Relaxed structures from a DFT study of interstitial Ta in GaP (F-43m)

They can include metastable forms and reference structures, such as a clean host or a free molecule. Learned potentials proposed many of the starting structures, and made any amorphous part.

A periodic cell (Ga27P27Ta, charge +3), relaxed in r2SCAN:
55
Lattice="-8.178 0 8.178 0 8.178 8.178 -8.178 8.178 0" pbc="T T T"
Ga -0.105 0.125 0.089
Ga -2.683 2.714 0.06
Ga -5.488 5.485 0.193
Ga -2.649 0.122 2.635
Ga -5.445 2.738 2.747
Ga -0.069 2.702 2.662
Ga -2.743 5.441 2.746
Ga -8.167 5.458 2.737
Ga -5.469 8.161 2.738
P -4.095 4.089 4.098
P -6.813 6.804 4.094
P -9.533 9.554 4.119
Ga -2.745 2.739 5.447
Ga -10.708 5.464 5.428
Ga -8.167 8.162 5.439
Ga -5.446 10.678 5.447
Ga -5.466 0.131 5.455
Ga -8.162 2.737 5.466
Ga -5.454 5.451 5.454
Ga -0.17 5.49 5.476
Ga -2.737 8.163 5.469
P -6.813 4.093 6.815
P -9.518 6.834 6.84
P -4.093 6.806 6.814
P -12.253 9.546 6.834
P -6.838 9.501 6.84
P -9.56 12.243 6.836
Ga -5.465 2.739 8.163
Ga -8.168 5.441 8.169
Ga -2.74 5.459 8.166
Ga -10.901 8.179 8.184
Ga -5.438 8.163 8.168
Ga -8.18 10.897 8.18
P -9.547 4.12 9.545
P -6.839 6.838 9.523
P -9.544 9.543 9.536
P -4.119 9.56 9.53
P -12.248 12.242 9.522
P -9.547 14.969 9.546
P -12.244 6.834 9.568
P -14.971 9.555 9.555
P -6.838 12.236 9.568
Ga -5.437 5.476 10.736
Ga -8.189 8.187 10.895
Ga -10.901 10.895 10.899
P -9.562 6.839 12.246
P -12.238 9.495 12.239
P -9.511 12.232 12.241
P -12.188 14.956 12.24
P -6.837 9.548 12.251
P -14.947 12.189 12.31
Ta -13.628 13.627 13.644
P -12.294 12.215 14.946
P -9.564 9.566 14.97
P -15.044 14.967 15.085

A periodic cell (Ga27P27Ta, charge +3, atomic moments summing to 1.1 μB), relaxed in r2SCAN:
55
Lattice="-8.178 0 8.178 0 8.178 8.178 -8.178 8.178 0" pbc="T T T"
Ga -0.084 0.135 0.082
Ga -2.677 2.698 0.064
Ga -5.512 5.483 0.185
Ga -2.646 0.133 2.652
Ga -5.447 2.734 2.748
Ga -0.059 2.702 2.667
Ga -2.748 5.439 2.748
Ga -8.173 5.463 2.734
Ga -5.467 8.157 2.744
P -4.095 4.082 4.1
P -6.814 6.8 4.096
P -9.517 9.562 4.123
Ga -2.744 2.732 5.449
Ga -10.722 5.475 5.403
Ga -8.163 8.159 5.442
Ga -5.455 0.115 5.457
Ga -8.162 2.733 5.463
Ga -5.453 5.448 5.454
Ga -0.185 5.478 5.508
Ga -2.743 8.158 5.469
Ga -5.454 10.704 5.45
P -6.809 4.084 6.812
P -9.52 6.83 6.835
P -4.092 6.8 6.817
P -12.255 9.539 6.83
P -6.839 9.505 6.844
P -9.572 12.23 6.849
Ga -5.461 2.732 8.162
Ga -8.162 5.439 8.162
Ga -2.733 5.462 8.175
Ga -10.904 8.176 8.181
Ga -5.439 8.158 8.166
Ga -8.188 10.889 8.188
P -9.545 4.123 9.543
P -6.834 6.83 9.521
P -9.542 9.525 9.544
P -4.121 9.558 9.526
P -12.238 12.229 9.513
P -9.542 14.987 9.545
P -12.25 6.83 9.565
P -14.964 9.558 9.566
P -6.846 12.23 9.574
Ga -5.396 5.48 10.722
Ga -8.18 8.175 10.904
Ga -10.898 10.89 10.898
P -12.242 9.502 12.244
P -9.511 12.23 12.239
P -12.184 14.984 12.189
P -9.564 6.83 12.251
P -6.83 9.54 12.258
P -14.984 12.23 12.285
Ta -13.631 13.647 13.633
P -9.568 9.562 14.967
P -12.275 12.234 14.978
P -15.078 14.987 15.079

A periodic cell (Ga27P27Ta, charge +1, atomic moments summing to 1.2 μB), relaxed in r2SCAN:
55
Lattice="-8.178 0 8.178 0 8.178 8.178 -8.178 8.178 0" pbc="T T T"
Ga -2.709 0.01 2.699
Ga -2.741 5.436 2.717
Ga -5.468 8.178 2.714
Ga -8.186 10.876 2.716
P -4.098 4.073 4.082
P -6.82 6.787 4.068
P -9.553 9.535 4.083
Ga -2.734 2.722 5.447
Ga -5.462 5.437 5.441
Ga -8.194 8.149 5.395
Ga -2.731 8.179 5.447
Ga -10.828 5.622 5.52
Ga -8.187 13.628 5.462
Ga -5.632 10.767 5.569
P -6.82 4.054 6.792
P -4.086 6.789 6.797
P -12.278 9.537 6.806
P -9.549 12.256 6.81
P -9.487 6.835 6.871
P -6.886 9.429 6.88
Ga -2.74 10.877 8.148
Ga -8.182 5.363 8.176
Ga -10.966 8.149 8.163
Ga -5.407 8.141 8.184
Ga -0.007 8.169 8.173
Ga -13.645 10.877 8.177
Ga -8.186 10.92 8.171
Ga -10.896 13.627 8.175
Ga -5.478 13.619 8.151
P -9.567 4.054 9.538
P -12.293 6.786 9.537
P -6.866 6.82 9.491
P -9.477 9.428 9.468
P -15.005 9.527 9.534
P -4.094 9.537 9.535
P -12.237 12.223 9.512
P -6.823 12.257 9.535
P -9.546 14.988 9.528
Ga -10.781 10.761 10.733
Ga -5.535 5.58 10.836
Ga -8.174 8.141 10.948
Ga -5.461 10.899 10.896
Ga -8.204 13.62 10.883
P -9.574 12.229 12.235
P -9.562 6.789 12.269
P -6.824 9.537 12.261
P -12.275 9.554 12.259
P -15.034 12.226 12.297
Ta -12.282 12.268 12.254
P -12.266 15.069 12.27
Ga -5.483 8.188 13.646
Ga -8.209 10.876 13.617
P -9.548 9.52 14.987
P -12.301 12.23 14.96
P -15.009 14.989 14.988

A periodic cell (Ga27P27Ta, charge -1), relaxed in r2SCAN:
55
Lattice="-8.178 0 8.178 0 8.178 8.178 -8.178 8.178 0" pbc="T T T"
Ga -10.902 8.172 2.733
Ga -8.151 10.905 2.756
P -4.088 4.084 4.092
P -6.815 6.803 4.074
P -9.538 9.54 4.093
Ga -8.177 8.161 5.418
Ga -10.828 5.55 5.534
Ga -5.456 5.456 5.455
Ga -13.628 8.173 5.457
Ga -5.549 10.814 5.549
Ga -10.898 10.902 5.46
Ga -8.163 13.619 5.475
P -6.807 4.066 6.81
P -4.072 6.802 6.815
P -12.266 9.539 6.82
P -6.839 9.483 6.849
P -9.533 12.261 6.824
P -9.504 6.826 6.854
Ga -8.185 0.017 8.175
Ga -8.175 5.393 8.184
Ga -10.94 8.159 8.182
Ga -5.409 8.16 8.184
Ga -13.605 10.903 8.203
Ga -8.176 10.912 8.182
Ga -10.882 13.619 8.193
Ga -5.475 13.627 8.166
P -12.285 6.803 9.545
P -6.841 6.826 9.515
P -14.994 9.544 9.543
P -9.507 9.482 9.519
P -4.086 9.541 9.546
P -12.24 12.283 9.518
P -6.822 12.267 9.538
P -9.536 15.012 9.535
P -9.546 4.066 9.554
Ga -5.521 5.55 10.837
Ga -10.811 10.815 10.804
Ga -10.902 5.456 10.903
Ga -13.631 8.189 10.906
Ga -8.173 8.159 10.949
Ga -5.459 10.905 10.899
Ga -8.195 13.626 10.885
P -9.524 12.296 12.237
P -9.542 6.802 12.287
P -12.277 9.515 12.257
P -6.813 9.541 12.271
P -15.012 12.289 12.294
Ta -12.27 12.29 12.268
P -12.264 15.037 12.275
Ga -10.915 8.193 13.621
Ga -8.205 10.911 13.603
P -9.551 9.549 14.986
P -12.297 12.296 15.02
P -15.003 15.012 15.001
Ga -10.929 10.911 16.335

A periodic cell (Ga27P27Ta, charge +5), relaxed in r2SCAN:
55
Lattice="-8.178 0 8.178 0 8.178 8.178 -8.178 8.178 0" pbc="T T T"
Ga -0.116 0.109 0.117
Ga -2.621 2.616 0.111
Ga -5.447 5.469 0.243
Ga -2.609 0.113 2.612
Ga -0.111 2.613 2.621
Ga -5.438 2.748 2.75
Ga -2.75 5.431 2.753
Ga -8.149 5.456 2.76
Ga -5.465 8.147 2.761
P -4.094 4.088 4.098
P -6.803 6.797 4.105
P -9.534 9.528 4.144
Ga -5.455 0.245 5.449
Ga -2.748 2.747 5.442
Ga -0.242 5.469 5.445
Ga -8.147 8.146 5.446
Ga -8.159 2.747 5.469
Ga -5.452 5.442 5.456
Ga -10.67 5.466 5.46
Ga -2.758 8.149 5.466
Ga -5.455 10.675 5.453
P -6.811 4.088 6.813
P -4.101 6.8 6.807
P -6.844 9.51 6.848
P -9.568 12.238 6.842
P -9.509 6.852 6.862
P -12.233 9.569 6.854
Ga -5.468 2.746 8.16
Ga -8.157 5.432 8.157
Ga -2.756 5.459 8.152
Ga -5.44 8.149 8.15
Ga -10.889 8.201 8.198
Ga -8.182 10.906 8.183
P -9.541 4.123 9.545
P -6.863 6.857 9.508
P -4.136 9.53 9.539
P -9.545 9.567 9.541
P -12.245 12.239 9.517
P -9.54 14.928 9.547
P -12.224 6.853 9.581
P -14.947 9.529 9.552
P -6.838 12.237 9.571
Ga -5.464 5.469 10.666
Ga -8.201 8.206 10.885
Ga -10.904 10.906 10.903
P -9.578 6.857 12.223
P -12.239 9.51 12.242
P -6.855 9.572 12.229
P -9.516 12.236 12.246
P -14.993 12.252 12.271
P -12.264 14.982 12.27
Ta -13.631 13.624 13.636
P -9.548 9.531 14.95
P -12.265 12.25 14.998
P -14.997 14.984 14.999

A periodic cell (Ga27P27Ta, atomic moments summing to 0.6 μB), relaxed in r2SCAN:
55
Lattice="-8.178 0 8.178 0 8.178 8.178 -8.178 8.178 0" pbc="T T T"
Ga -2.738 5.446 2.72
Ga -8.177 10.892 2.732
P -4.096 4.071 4.082
P -6.817 6.786 4.055
P -9.55 9.53 4.08
Ga -5.458 5.445 5.442
Ga -8.198 8.131 5.393
Ga -10.908 10.894 5.45
Ga -10.837 5.547 5.506
Ga -8.178 13.614 5.474
Ga -5.639 10.807 5.615
P -6.813 4.057 6.792
P -9.515 6.808 6.845
P -4.072 6.791 6.797
P -12.279 9.531 6.806
P -9.544 12.252 6.814
P -6.888 9.407 6.876
Ga -2.756 10.897 8.15
Ga -8.189 5.37 8.169
Ga -10.968 8.132 8.16
Ga -5.406 8.132 8.186
Ga -13.627 10.893 8.181
Ga -8.191 10.893 8.171
Ga -10.882 13.614 8.18
Ga -5.504 13.614 8.155
P -9.566 4.056 9.544
P -12.306 6.786 9.54
P -6.861 6.806 9.498
P -9.488 9.41 9.475
P -15.001 9.544 9.535
P -4.091 9.532 9.537
P -12.216 12.232 9.507
P -6.833 12.248 9.526
P -9.543 15.003 9.522
Ga -10.743 10.813 10.727
Ga -5.537 5.536 10.828
Ga -13.635 8.2 10.904
Ga -2.723 8.172 10.89
Ga -5.465 10.894 10.891
Ga -8.201 13.615 10.859
Ga -8.173 8.131 10.951
P -9.525 12.236 12.191
P -9.561 6.791 12.285
P -6.821 9.531 12.264
P -12.284 9.598 12.259
P -15.029 12.231 12.32
Ta -12.277 12.272 12.26
P -12.28 15.055 12.256
Ga -10.924 8.206 13.61
Ga -5.469 8.172 13.632
Ga -8.204 10.893 13.603
P -9.555 9.546 14.98
P -12.352 12.234 15.003
P -15.015 15.003 14.991
Ga -8.19 8.192 16.346

A periodic cell (Ga27P27Ta, charge +2, atomic moments summing to 1.9 μB), relaxed in r2SCAN:
55
Lattice="-8.178 0 8.178 0 8.178 8.178 -8.178 8.178 0" pbc="T T T"
Ga -0.011 2.691 2.702
Ga -2.741 5.436 2.723
Ga -5.483 8.161 2.697
P -4.099 4.074 4.081
P -6.818 6.788 4.074
P -9.559 9.533 4.08
Ga -2.74 2.721 5.44
Ga -5.458 5.435 5.438
Ga -8.19 8.159 5.384
Ga -0.01 5.455 5.467
Ga -2.717 8.163 5.463
Ga -10.784 5.58 5.575
Ga -5.603 10.757 5.579
P -6.816 4.065 6.796
P -4.092 6.789 6.8
P -12.278 9.533 6.798
P -9.555 12.254 6.802
P -9.478 6.864 6.881
P -6.894 9.448 6.873
Ga -5.48 2.69 8.167
Ga -8.189 5.368 8.168
Ga -2.713 5.455 8.168
Ga -10.974 8.159 8.168
Ga -5.405 8.16 8.168
Ga -0.01 8.164 8.17
Ga -8.189 10.936 8.169
Ga -2.721 10.87 8.169
Ga -5.485 13.633 8.172
P -9.56 4.065 9.543
P -12.284 6.788 9.542
P -6.902 6.866 9.457
P -9.486 9.448 9.464
P -15.008 9.52 9.528
P -4.096 9.53 9.541
P -12.272 12.25 9.528
P -6.82 12.253 9.54
P -9.545 14.983 9.528
Ga -5.594 5.582 10.762
Ga -10.782 10.756 10.753
Ga -2.715 8.167 10.878
Ga -5.458 10.896 10.9
Ga -8.189 13.632 10.874
Ga -8.191 8.161 10.953
P -9.553 12.25 12.249
P -9.557 6.789 12.266
P -12.279 9.518 12.258
P -6.818 9.531 12.262
P -15.004 12.251 12.265
Ta -12.279 12.255 12.257
P -12.276 14.981 12.26
Ga -5.482 8.166 13.643
Ga -8.192 10.87 13.636
P -9.546 9.519 14.991
P -12.286 12.251 14.987
P -15.008 14.983 14.992

A periodic cell (Ga27P27Ta, charge +4, atomic moments summing to 0.6 μB), relaxed in r2SCAN:
55
Lattice="-8.178 0 8.178 0 8.178 8.178 -8.178 8.178 0" pbc="T T T"
Ga -0.113 0.116 0.107
Ga -2.655 2.67 0.084
Ga -5.468 5.476 0.214
Ga -2.626 0.113 2.618
Ga -0.089 2.659 2.642
Ga -5.437 2.743 2.748
Ga -2.747 5.435 2.749
Ga -8.156 5.456 2.751
Ga -5.466 8.155 2.751
P -4.095 4.09 4.099
P -6.809 6.802 4.1
P -9.534 9.538 4.128
Ga -2.745 2.743 5.441
Ga -10.694 5.471 5.443
Ga -8.157 8.156 5.443
Ga -5.46 0.196 5.452
Ga -8.161 2.742 5.471
Ga -5.452 5.449 5.454
Ga -0.204 5.477 5.462
Ga -2.747 8.158 5.469
Ga -5.453 10.684 5.452
P -6.809 4.092 6.811
P -4.096 6.803 6.811
P -6.843 9.507 6.847
P -12.242 9.563 6.844
P -9.566 12.238 6.84
P -9.511 6.844 6.851
Ga -5.47 2.743 8.162
Ga -8.161 5.434 8.162
Ga -2.749 5.458 8.157
Ga -10.896 8.19 8.188
Ga -5.439 8.157 8.159
Ga -8.185 10.9 8.185
P -9.543 4.122 9.545
P -6.85 6.847 9.514
P -9.546 9.549 9.54
P -4.125 9.543 9.534
P -12.247 12.239 9.519
P -9.541 14.944 9.545
P -12.234 6.844 9.574
P -14.959 9.539 9.554
P -6.838 12.235 9.571
Ga -5.448 5.475 10.702
Ga -8.194 8.194 10.892
Ga -10.901 10.9 10.9
P -9.571 6.847 12.236
P -12.238 9.505 12.241
P -6.847 9.565 12.239
P -9.514 12.234 12.246
P -14.979 12.209 12.287
P -12.224 14.974 12.254
Ta -13.632 13.628 13.633
P -9.556 9.547 14.964
P -12.277 12.227 14.982
P -15.016 14.976 15.039

A periodic cell (Ga27P27Ta, charge -1), relaxed in r2SCAN:
55
Lattice="-8.178 0 8.178 0 8.178 8.178 -8.178 8.178 0" pbc="T T T"
Ga -5.48 5.436 0.044
Ta -1.444 1.393 1.41
Ga -5.533 8.195 2.704
Ga -5.504 2.746 2.764
Ga -2.785 5.462 2.75
P -4.161 4.129 4.119
P -6.88 6.85 4.096
P -9.641 9.614 4.158
Ga -0.079 5.44 5.445
Ga -8.261 8.212 5.441
Ga -8.213 2.72 5.495
Ga -2.81 2.761 5.478
Ga -10.893 5.448 5.464
Ga -5.518 5.496 5.466
Ga -2.754 8.188 5.486
Ga -5.497 10.855 5.458
P -6.87 4.124 6.825
P -9.581 6.833 6.836
P -4.144 6.843 6.831
P -6.874 9.537 6.839
P -12.329 9.564 6.833
P -9.61 12.286 6.834
Ga -5.545 2.724 8.175
Ga -8.238 5.453 8.21
Ga -2.76 5.505 8.189
Ga -10.962 8.198 8.187
Ga -5.478 8.206 8.221
Ga -8.226 10.936 8.186
P -6.871 6.836 9.546
P -15.052 9.513 9.477
P -12.312 12.269 9.515
P -9.517 15.016 9.465
P -9.611 4.149 9.575
P -12.313 6.829 9.56
P -9.588 9.558 9.553
P -4.184 9.595 9.596
P -6.867 12.278 9.573
Ga -5.499 5.452 10.855
Ga -8.223 8.198 10.926
Ga -10.958 10.932 10.914
Ga -8.233 13.681 10.889
Ga -8.179 2.845 11.015
Ga -2.903 8.148 11.05
P -9.596 6.829 12.277
P -12.305 9.526 12.262
P -6.862 9.559 12.291
P -14.987 12.294 12.298
P -9.557 12.269 12.269
P -12.34 14.931 12.307
Ga -5.476 8.206 13.623
P -14.948 14.904 14.915
P -9.527 9.51 14.999
P -12.332 12.287 14.959
Ga -16.267 16.229 16.22
Ga -11.036 11.005 16.308

A periodic cell (Ga27P27Ta, charge -1), relaxed in r2SCAN:
55
Lattice="-8.178 0 8.178 0 8.178 8.178 -8.178 8.178 0" pbc="T T T"
Ga -5.455 5.528 0.134
Ga -2.718 5.352 2.724
Ga -5.475 8.097 2.671
Ga -2.765 0.036 2.751
Ga -8.244 5.474 2.773
Ga -8.133 10.894 2.776
P -4.105 4.051 4.112
P -6.836 6.81 4.101
P -9.545 9.554 4.111
Ga -5.452 5.457 5.452
Ga -0.11 5.527 5.462
Ga -2.668 8.095 5.476
Ga -8.131 8.232 5.463
Ga -10.89 10.911 5.503
P -6.652 9.619 6.639
P -6.819 4.082 6.815
P -9.53 6.789 6.771
P -4.098 6.808 6.836
P -12.283 9.526 6.817
Ta -6.864 12.245 6.875
P -9.623 12.301 6.901
Ga -10.907 8.132 8.114
Ga -5.471 8.231 8.123
Ga -2.778 10.901 8.131
Ga -8.186 5.45 8.182
Ga -13.642 10.891 8.187
Ga -10.943 13.638 8.228
Ga -8.211 16.347 8.212
Ga -8.336 10.869 8.354
P -9.525 4.028 9.526
P -12.205 6.774 9.544
P -6.775 6.788 9.528
P -15.004 9.522 9.549
P -4.122 9.56 9.538
P -9.563 9.419 9.565
P -12.283 12.245 9.563
P -6.91 12.318 9.64
P -9.589 15.015 9.581
Ga -8.113 8.132 10.908
Ga -10.857 10.889 10.856
Ga -5.502 10.921 10.895
Ga -13.625 13.581 10.956
P -12.066 9.31 12.07
P -9.532 6.769 12.216
P -6.812 9.527 12.287
P -14.847 12.128 12.32
P -9.57 12.248 12.286
P -12.286 14.996 12.282
Ga -13.364 10.641 13.356
Ga -8.191 10.889 13.639
Ga -10.966 13.581 13.626
Ga -13.658 16.325 13.664
P -12.328 12.127 14.841
P -9.548 9.521 15.007
P -15.035 15.037 15.045

A periodic cell (Ga64P64Ta, charge +3), relaxed in r2SCAN:
129
Lattice="-10.904 0 10.904 0 10.904 10.904 -10.904 10.904 0" pbc="T T T"
Ga -2.74 2.743 0.014
Ga -0.125 0.127 0.105
Ga -5.389 5.424 0.073
Ga -8.216 8.229 0.203
Ga -2.726 0.014 2.726
Ga -5.438 2.739 2.716
Ga -0.012 2.735 2.732
Ga -2.726 5.443 2.726
Ga -10.902 8.177 2.75
Ga -8.18 10.906 2.75
Ga -8.164 5.438 2.755
Ga -5.436 8.17 2.76
P -4.09 4.093 4.094
P -6.815 6.817 4.097
P -9.537 9.538 4.094
P -12.263 12.264 4.093
Ga -5.352 0.122 5.33
Ga -2.721 2.733 5.441
Ga -0.086 5.412 5.368
Ga -13.603 8.178 5.45
Ga -2.755 8.175 5.445
Ga -8.185 13.602 5.44
Ga -8.172 2.757 5.451
Ga -10.899 5.461 5.457
Ga -5.453 5.457 5.455
Ga -8.176 8.179 5.461
Ga -10.901 10.9 5.453
Ga -5.461 10.904 5.458
P -6.816 4.098 6.818
P -9.54 6.819 6.815
P -4.094 6.819 6.817
P -12.261 9.538 6.816
P -6.817 9.543 6.816
P -14.983 12.277 6.836
P -9.54 12.26 6.814
P -12.266 14.993 6.828
Ga -16.147 8.209 8.149
Ga -8.197 0.132 8.17
Ga -10.906 2.757 8.184
Ga -5.453 2.751 8.173
Ga -13.601 5.437 8.192
Ga -2.748 5.447 8.168
Ga -8.178 5.465 8.177
Ga -10.895 8.179 8.178
Ga -5.462 8.18 8.175
Ga -0.157 8.231 8.187
Ga -13.604 10.906 8.175
Ga -8.178 10.899 8.177
Ga -2.754 10.911 8.183
Ga -10.91 13.605 8.17
Ga -5.434 13.599 8.19
Ga -8.171 16.111 8.166
P -9.538 4.099 9.539
P -12.258 6.817 9.54
P -6.816 6.818 9.539
P -9.54 9.543 9.538
P -4.095 9.538 9.537
P -12.269 12.268 9.544
P -6.813 12.258 9.541
P -14.993 14.994 9.546
P -12.282 17.704 9.548
P -14.955 9.564 9.576
P -17.707 12.279 9.552
P -9.564 14.941 9.574
Ga -8.183 2.751 10.902
Ga -10.901 5.456 10.902
Ga -5.458 5.458 10.896
Ga -13.595 8.17 10.919
Ga -8.18 8.18 10.892
Ga -2.749 8.18 10.9
Ga -16.346 10.915 10.911
Ga -10.897 10.904 10.893
Ga -5.452 10.901 10.902
Ga -13.629 13.633 10.901
Ga -8.165 13.601 10.918
Ga -10.907 16.348 10.907
P -12.263 4.093 12.265
P -14.974 6.837 12.286
P -9.538 6.818 12.26
P -6.816 9.538 12.259
P -17.681 9.565 12.303
P -12.262 9.558 12.265
P -20.424 12.28 12.279
P -14.99 12.276 12.267
P -9.549 12.266 12.267
P -4.091 12.264 12.265
P -17.713 14.993 12.264
P -12.269 14.995 12.265
P -6.824 14.993 12.268
P -14.992 17.712 12.264
P -9.556 17.684 12.301
P -12.276 20.421 12.276
Ga -8.188 5.445 13.605
Ga -10.911 8.174 13.599
Ga -5.451 8.181 13.603
Ga -13.631 10.91 13.627
Ga -8.171 10.911 13.599
Ga -16.357 13.632 13.628
Ga -10.903 13.634 13.626
Ga -13.628 16.358 13.627
P -12.288 6.845 14.972
P -14.993 9.559 14.997
P -9.568 9.571 14.963
P -17.713 12.267 14.988
P -12.274 12.279 14.983
P -6.841 12.292 14.971
P -20.433 14.995 14.994
P -14.989 14.993 14.985
P -9.55 14.993 14.996
P -17.704 17.699 14.971
P -12.266 17.713 14.99
P -14.985 20.421 14.985
Ga -8.169 8.216 16.189
Ga -10.917 10.923 16.34
Ga -16.346 16.345 16.346
Ga -13.631 13.634 16.355
P -12.295 9.574 17.69
P -14.988 12.265 17.71
P -9.564 12.289 17.697
P -17.676 14.933 17.683
P -12.263 14.992 17.71
P -20.408 17.618 17.744
P -14.953 17.682 17.697
P -17.636 20.427 17.699
Ta -19.076 19.059 19.092
P -12.292 12.296 20.421
P -14.998 14.999 20.437
P -17.726 17.664 20.419
P -20.476 20.439 20.538

A periodic cell (Ga64P64Ta, charge +1, atomic moments summing to 1.2 μB), relaxed in r2SCAN:
129
Lattice="-10.904 0 10.904 0 10.904 10.904 -10.904 10.904 0" pbc="T T T"
Ga -0.009 0.007 0.005
Ga -2.726 2.725 0.001
Ga -2.721 0.006 2.718
Ga -5.446 2.733 2.717
Ga -0.006 2.723 2.72
Ga -2.731 5.446 2.721
Ga -8.182 5.458 2.725
Ga -10.906 8.183 2.724
Ga -5.458 8.18 2.727
Ga -8.185 10.905 2.725
P -4.091 4.09 4.086
P -6.818 6.816 4.088
P -9.544 9.541 4.086
P -12.267 12.267 4.086
Ga -5.428 0.028 5.427
Ga -2.724 2.731 5.443
Ga -0.006 5.436 5.442
Ga -10.905 5.458 5.448
Ga -5.453 5.453 5.449
Ga -8.182 8.181 5.448
Ga -10.905 10.904 5.445
Ga -5.457 10.902 5.449
Ga -8.179 2.735 5.451
Ga -2.733 8.178 5.454
P -6.817 4.094 6.814
P -9.542 6.816 6.812
P -4.093 6.815 6.815
P -12.27 9.535 6.806
P -6.817 9.54 6.813
P -14.99 12.283 6.809
P -9.537 12.267 6.808
P -12.276 14.995 6.811
Ga -13.609 10.929 8.149
Ga -8.204 0.028 8.201
Ga -10.913 2.733 8.184
Ga -5.455 2.734 8.175
Ga -8.182 5.453 8.178
Ga -2.73 5.456 8.177
Ga -10.903 8.18 8.172
Ga -5.453 8.181 8.178
Ga -0.005 8.192 8.19
Ga -8.181 10.901 8.174
Ga -2.732 10.907 8.183
Ga -10.937 13.599 8.15
Ga -16.262 8.376 8.268
Ga -8.361 16.233 8.307
P -9.544 4.09 9.54
P -12.269 6.81 9.527
P -6.816 6.815 9.538
P -9.544 9.541 9.539
P -4.09 9.542 9.54
P -17.726 12.283 9.543
P -12.273 12.262 9.547
P -6.813 12.265 9.53
P -14.996 14.997 9.539
P -12.274 17.725 9.539
P -14.917 9.609 9.617
P -9.625 14.896 9.629
Ga -8.188 2.731 10.907
Ga -10.909 5.447 10.899
Ga -5.454 5.456 10.901
Ga -13.604 8.145 10.93
Ga -8.177 8.178 10.897
Ga -2.728 8.183 10.903
Ga -16.386 10.929 10.925
Ga -10.903 10.899 10.901
Ga -5.448 10.907 10.899
Ga -13.637 13.636 10.897
Ga -8.152 13.594 10.937
Ga -10.932 16.381 10.929
P -12.269 4.088 12.264
P -15.007 6.81 12.266
P -9.537 6.81 12.259
P -17.729 9.535 12.264
P -12.265 9.539 12.27
P -6.811 9.538 12.26
P -20.448 12.267 12.267
P -14.988 12.262 12.261
P -9.546 12.257 12.275
P -4.089 12.268 12.263
P -17.725 14.996 12.26
P -12.268 14.986 12.265
P -6.815 15.001 12.268
P -14.996 17.725 12.262
P -9.537 17.728 12.262
P -12.269 20.446 12.265
Ga -10.925 8.145 13.611
Ga -5.441 8.19 13.629
Ga -13.635 10.898 13.632
Ga -8.151 10.921 13.614
Ga -16.384 13.599 13.597
Ga -10.901 13.634 13.633
Ga -19.092 16.342 13.628
Ga -13.605 16.381 13.602
P -9.598 9.592 14.938
P -14.903 14.894 14.908
P -12.277 6.809 14.997
P -14.996 9.54 14.991
P -17.728 12.268 14.998
P -12.259 12.257 14.986
P -6.812 12.283 14.989
P -20.453 14.989 14.986
P -9.543 14.997 14.991
P -17.684 17.686 14.966
P -12.272 17.728 14.997
P -14.99 20.456 14.984
Ga -16.221 16.229 16.178
Ga -8.265 8.327 16.281
Ga -13.651 19.089 16.35
Ga -10.922 10.922 16.383
Ga -19.087 13.649 16.353
Ga -13.597 13.593 16.382
P -12.275 9.539 17.723
P -15.003 12.265 17.721
P -9.547 12.283 17.722
P -17.717 15.036 17.719
P -12.267 15 17.718
Ta -17.729 17.74 17.71
P -15.026 17.701 17.705
P -17.702 20.538 17.735
P -20.481 17.688 17.752
Ga -16.355 13.644 19.082
Ga -13.645 16.346 19.08
P -12.272 12.268 20.444
P -14.992 14.989 20.445
P -17.733 17.702 20.412
P -20.456 20.457 20.447
Ga -16.357 16.347 21.792
Ga -19.09 19.089 21.786
